Relaxed structures: Ca2Si

In Ca2Si, every Ca atom was replaced by Mg, Sr or Ba. Each began in the structure of Ca2Si, and the atoms and the lattice relaxed within its symmetry.

Sr2Si (Fm-3m), held on the lattice of Ca2Si, relaxed in r2SCAN (GPAW):
{"group": "Fm-3m", "cell": {"a": 7.167}, "sites": [["Si", "4a", 0, 0, 0], ["Sr", "8c", 0.25, 0.25, 0.25]]}
